Relaxed structures: NbCr2

In NbCr2, one Nb atom in 8 was replaced by Na, In or Pb. All runs used one cell of 24 atoms, in which the atoms and the lattice relaxed.

NbCr2 (Fd-3m), relaxed in GAM (VASP):
{"group": "Fd-3m", "origin": 2, "cell": {"a": 6.932}, "sites": [["Cr", "16c", 0, 0, 0], ["Nb", "8b", 0.125, 0.125, 0.625]]}

Na substituting for Nb in NbCr2 (Fd-3m), 1 in 8, relaxed in r2SCAN (our DFT code):
{"group": "P-43m", "cell": {"a": 6.916}, "sites": [["Cr", "4e", 0.1244, 0.1244, 0.8756], ["Cr", "12i", 0.1246, 0.3751, 0.6249], ["Na", "1b", 0.5, 0.5, 0.5], ["Nb", "3d", 0, 0, 0.5], ["Nb", "4e", 0.2529, 0.2529, 0.2529]]}

Na substituting for Nb in NbCr2 (Fd-3m), 1 in 8, relaxed in PBEsol (our DFT code):
{"group": "P-43m", "cell": {"a": 6.872}, "sites": [["Cr", "4e", 0.1244, 0.1244, 0.8756], ["Cr", "12i", 0.1243, 0.375, 0.625], ["Na", "1b", 0.5, 0.5, 0.5], ["Nb", "3d", 0, 0, 0.5], ["Nb", "4e", 0.2523, 0.2523, 0.2523]]}

Na substituting for Nb in NbCr2 (Fd-3m), 1 in 8, relaxed in GAM (VASP):
{"group": "P-43m", "cell": {"a": 6.938}, "sites": [["Cr", "4e", 0.1246, 0.1246, 0.8754], ["Cr", "12i", 0.1236, 0.3747, 0.6253], ["Na", "1b", 0.5, 0.5, 0.5], ["Nb", "3d", 0, 0, 0.5], ["Nb", "4e", 0.2518, 0.2518, 0.2518]]}

Na substituting for Nb in NbCr2 (Fd-3m), 1 in 8, relaxed in HSE06 (our DFT code):
{"group": "P-43m", "cell": {"a": 6.871}, "sites": [["Cr", "4e", 0.1246, 0.1246, 0.8754], ["Cr", "12i", 0.1246, 0.3753, 0.6247], ["Na", "1b", 0.5, 0.5, 0.5], ["Nb", "3d", 0, 0, 0.5], ["Nb", "4e", 0.2542, 0.2542, 0.2542]]}

In substituting for Nb in NbCr2 (Fd-3m), 1 in 8, relaxed in r2SCAN (our DFT code):
{"group": "P-43m", "cell": {"a": 6.915}, "sites": [["Cr", "4e", 0.125, 0.125, 0.875], ["Cr", "12i", 0.1248, 0.3758, 0.6242], ["In", "1b", 0.5, 0.5, 0.5], ["Nb", "3d", 0, 0, 0.5], ["Nb", "4e", 0.2516, 0.2516, 0.2516]]}

In substituting for Nb in NbCr2 (Fd-3m), 1 in 8, relaxed in PBEsol (our DFT code):
{"group": "P-43m", "cell": {"a": 6.872}, "sites": [["Cr", "4e", 0.1248, 0.1248, 0.8752], ["Cr", "12i", 0.1247, 0.3756, 0.6244], ["In", "1b", 0.5, 0.5, 0.5], ["Nb", "3d", 0, 0, 0.5], ["Nb", "4e", 0.2513, 0.2513, 0.2513]]}

In substituting for Nb in NbCr2 (Fd-3m), 1 in 8, relaxed in GAM (VASP):
{"group": "P-43m", "cell": {"a": 6.938}, "sites": [["Cr", "4e", 0.1248, 0.1248, 0.8752], ["Cr", "12i", 0.1243, 0.3752, 0.6248], ["In", "1b", 0.5, 0.5, 0.5], ["Nb", "3d", 0, 0, 0.5], ["Nb", "4e", 0.2509, 0.2509, 0.2509]]}

In substituting for Nb in NbCr2 (Fd-3m), 1 in 8, relaxed in HSE06 (our DFT code):
{"group": "P-43m", "cell": {"a": 6.873}, "sites": [["Cr", "4e", 0.1254, 0.1254, 0.8746], ["Cr", "12i", 0.1245, 0.3761, 0.6239], ["In", "1b", 0.5, 0.5, 0.5], ["Nb", "3d", 0, 0, 0.5], ["Nb", "4e", 0.2524, 0.2524, 0.2524]]}

Pb substituting for Nb in NbCr2 (Fd-3m), 1 in 8, relaxed in r2SCAN (our DFT code):
{"group": "P-43m", "cell": {"a": 6.928}, "sites": [["Cr", "4e", 0.1247, 0.1247, 0.8753], ["Cr", "12i", 0.1237, 0.3752, 0.6248], ["Nb", "3d", 0, 0, 0.5], ["Nb", "4e", 0.2503, 0.2503, 0.2503], ["Pb", "1b", 0.5, 0.5, 0.5]]}

Pb substituting for Nb in NbCr2 (Fd-3m), 1 in 8, relaxed in PBEsol (our DFT code):
{"group": "P-43m", "cell": {"a": 6.884}, "sites": [["Cr", "4e", 0.1245, 0.1245, 0.8755], ["Cr", "12i", 0.1235, 0.3749, 0.6251], ["Nb", "3d", 0, 0, 0.5], ["Nb", "4e", 0.2501, 0.2501, 0.2501], ["Pb", "1b", 0.5, 0.5, 0.5]]}

Pb substituting for Nb in NbCr2 (Fd-3m), 1 in 8, relaxed in GAM (VASP):
{"group": "P-43m", "cell": {"a": 6.95}, "sites": [["Cr", "4e", 0.1245, 0.1245, 0.8755], ["Cr", "12i", 0.1234, 0.3746, 0.6254], ["Nb", "3d", 0, 0, 0.5], ["Nb", "4e", 0.2497, 0.2497, 0.2497], ["Pb", "1b", 0.5, 0.5, 0.5]]}

Pb substituting for Nb in NbCr2 (Fd-3m), 1 in 8, relaxed in HSE06 (our DFT code):
{"group": "P-43m", "cell": {"a": 6.885}, "sites": [["Cr", "4e", 0.125, 0.125, 0.875], ["Cr", "12i", 0.1236, 0.3758, 0.6242], ["Nb", "3d", 0, 0, 0.5], ["Nb", "4e", 0.2512, 0.2512, 0.2512], ["Pb", "1b", 0.5, 0.5, 0.5]]}
